Relaxed structures: K3H2F

In K3H2F, a fraction x of the K atoms was replaced by Na. Every composition used one cell of 12 atoms with 6 of these sites, and the atoms and the lattice relaxed.

K3H2F (P-3m1), relaxed in mBEEF (VASP):
{"group": "P-3m1", "cell": {"a": 3.965, "c": 9.718}, "sites": [["F", "1b", 0, 0, 0.5], ["H", "2d", "1/3", "2/3", 0.1731], ["K", "1a", 0, 0, 0], ["K", "2d", "1/3", "2/3", 0.6545]]}

K3H2F (P-3m1), relaxed in LDA (CP2K):
{"group": "P-3m1", "cell": {"a": 3.753, "c": 9.218}, "sites": [["F", "1b", 0, 0, 0.5], ["H", "2d", "1/3", "2/3", 0.172], ["K", "1a", 0, 0, 0], ["K", "2d", "1/3", "2/3", 0.6562]]}

K2NaH2F (Cm), relaxed in PBEsol (our DFT code):
{"group": "Cm", "cell": {"a": 19.302, "b": 3.713, "c": 6.47, "beta": 109.56}, "sites": [["F", "2a", 0.241, 0, 0.2605], ["F", "2a", 0.2484, 0.5, 0.7276], ["H", "2a", 0.0855, 0, 0.4188], ["H", "2a", 0.0877, 0.5, 0.9303], ["H", "2a", 0.4156, 0, 0.1029], ["H", "2a", 0.4268, 0.5, 0.5699], ["K", "2a", 0.002, 0, 0.0047], ["K", "2a", 0.168, 0, 0.8324], ["K", "2a", 0.3253, 0.5, 0.1643], ["K", "2a", 0.3313, 0, 0.6584], ["Na", "2a", 0, 0.5, 0.4908], ["Na", "2a", 0.1683, 0.5, 0.3394]]}

K3Na3H4F2 (Cm), relaxed in PBEsol (our DFT code):
{"group": "Cm", "cell": {"a": 18.815, "b": 3.603, "c": 6.449, "beta": 109.2}, "sites": [["F", "2a", 0.248, 0.5, 0.7491], ["F", "2a", 0.2561, 0, 0.2972], ["H", "2a", 0.0747, 0, 0.4394], ["H", "2a", 0.0966, 0.5, 0.8917], ["H", "2a", 0.4146, 0, 0.0671], ["H", "2a", 0.4163, 0.5, 0.5856], ["K", "2a", 0.0028, 0, 0.9943], ["K", "2a", 0.1687, 0.5, 0.3402], ["K", "2a", 0.3282, 0.5, 0.164], ["Na", "2a", 0.1652, 0, 0.8008], ["Na", "2a", 0.3299, 0, 0.6667], ["Na", "2a", 0.4988, 0, 0.504]]}

KNa5H4F2 (Cm), relaxed in PBEsol (our DFT code):
{"group": "Cm", "cell": {"a": 17.892, "b": 3.433, "c": 5.994, "beta": 109.43}, "sites": [["F", "2a", 0.2408, 0.5, 0.7591], ["F", "2a", 0.2463, 0, 0.2305], ["H", "2a", 0.0831, 0.5, 0.9223], ["H", "2a", 0.0874, 0, 0.4153], ["H", "2a", 0.419, 0, 0.102], ["H", "2a", 0.4266, 0.5, 0.577], ["K", "2a", 0.3303, 0, 0.6629], ["Na", "2a", 0.0027, 0.5, 0.4994], ["Na", "2a", 0.0036, 0, 0.007], ["Na", "2a", 0.1653, 0, 0.8356], ["Na", "2a", 0.1658, 0.5, 0.3281], ["Na", "2a", 0.3291, 0.5, 0.1608]]}

KNa5H4F2 (Cm), relaxed in LDA (CP2K):
{"group": "Cm", "cell": {"a": 17.333, "b": 3.337, "c": 5.82, "beta": 109.56}, "sites": [["F", "2a", 0.2395, 0.5, 0.7577], ["F", "2a", 0.2459, 0, 0.2275], ["H", "2a", 0.0849, 0.5, 0.9238], ["H", "2a", 0.0892, 0, 0.4175], ["H", "2a", 0.4181, 0, 0.1027], ["H", "2a", 0.4268, 0.5, 0.5787], ["K", "2a", 0.3296, 0, 0.6627], ["Na", "2a", 0.0022, 0.5, 0.5], ["Na", "2a", 0.0042, 0, 0.0092], ["Na", "2a", 0.1645, 0, 0.833], ["Na", "2a", 0.1686, 0.5, 0.3312], ["Na", "2a", 0.3265, 0.5, 0.1559]]}

Na3H2F (P-3m1), relaxed in PBEsol (our DFT code):
{"group": "P-3m1", "cell": {"a": 3.344, "c": 8.188}, "sites": [["F", "1b", 0, 0, 0.5], ["H", "2d", "1/3", "2/3", 0.8308], ["Na", "1a", 0, 0, 0], ["Na", "2d", "1/3", "2/3", 0.3384]]}

Na3H2F (started in P-3m1), relaxed in mBEEF (VASP):
{"group": "C2/m", "cell": {"a": 5.78, "b": 3.341, "c": 8.189, "beta": 90.06}, "sites": [["F", "2c", 0, 0, 0.5], ["H", "4i", 0.1663, 0.5, 0.1702], ["Na", "2a", 0, 0, 0], ["Na", "4i", 0.1678, 0.5, 0.6602]]}

Na3H2F (P-3m1), relaxed in LDA (CP2K):
{"group": "P-3m1", "cell": {"a": 3.252, "c": 7.922}, "sites": [["F", "1b", 0, 0, 0.5], ["H", "2d", "1/3", "2/3", 0.172], ["Na", "1a", 0, 0, 0], ["Na", "2d", "1/3", "2/3", 0.6588]]}
